Relaxed structures: EuSnN2

In EuSnN2, every Sn atom was replaced by Si or Ge. Each began in the structure of EuSnN2, and the atoms and the lattice relaxed within its symmetry.

EuGeN2 (P3m1), held on the lattice of EuSnN2, spin-polarized, relaxed in PBE (VASP):
{"group": "P3m1", "cell": {"a": 3.752, "c": 6.03}, "sites": [["Eu", "1c", "2/3", "1/3", 0.9797], ["Ge", "1a", 0, 0, 0.5208], ["N", "1a", 0, 0, 0.8279], ["N", "1c", "2/3", "1/3", 0.4216]]}
